PdSeI2 (P-1)

The starting structure is a calculated one, made by putting other elements into a structure from the Materials Project or the Crystallography Open Database and relaxing it with the learned potential PET-OMat.

VASP relaxed the cell in PBEsol, with PBE PAW potentials (Se, Pd, I), a 450 eV cutoff, Gaussian smearing of 0.02 eV. That geometry also served for the hybrid HSE06 (VASP). A copy was also relaxed with the machine-learned potential MACE-MPA-0+D3(BJ).

Computing times, on virtual CPUs of a shared Intel Xeon server
Method | k-points | One run
PBEsol (VASP) | 7×4×3 | 2.5 min on 1 CPU
r2SCAN (VASP) | 7×4×3 | 5 min on 1 CPU
SCAN+rVV10 (VASP) | 7×4×3 | 6.9 min on 1 CPU
HSE06 (VASP) | 4×3×2 | 2.8 min on 16 CPUs
MACE-MPA-0+D3(BJ) | n/a | under 1 s on 1 CPU
One run is the wall time to compute the 8-atom cell from scratch, at fixed geometry with those k-points, plus any analysis of its bands, orbitals and charges, which differs between methods.

Spin-orbit coupling is left out of the properties listed below, though the crystal holds I. The formation energy's elemental references include the I2 molecule.

The crystal is triclinic (P-1). Its primitive cell in POSCAR format:
PdSeI2
1.0
4.0681 0.2189 0.1349
-1.0395 6.7768 -0.0362
-0.7393 -3.5752 8.0873
Se Pd I
2 2 4
Direct
0.1672 0.8486 0.3489
0.8328 0.1514 0.6511
0.252 0.2371 0.4943
0.748 0.7629 0.5057
0.2126 0.2218 0.9283
0.7874 0.7782 0.0717
0.3448 0.655 0.6937
0.6552 0.345 0.3063

Band gap (eV): PBEsol gives 0.06, HSE06 gives 0.78
Formation energy (eV/atom): PBEsol gives −0.344, MACE-MPA-0+D3(BJ) gives −0.416
Volume per atom (Å³): PBEsol gives 28.18, MACE-MPA-0+D3(BJ) gives 29.42
Bulk modulus (GPa): PBEsol gives 20, MACE-MPA-0+D3(BJ) gives 22
Shear modulus (GPa): PBEsol gives 10, MACE-MPA-0+D3(BJ) gives 8
Debye temperature from elasticity (K): PBEsol gives 132, MACE-MPA-0+D3(BJ) gives 126

At 0 K, PBEsol finds no imaginary vibration at the zone centre.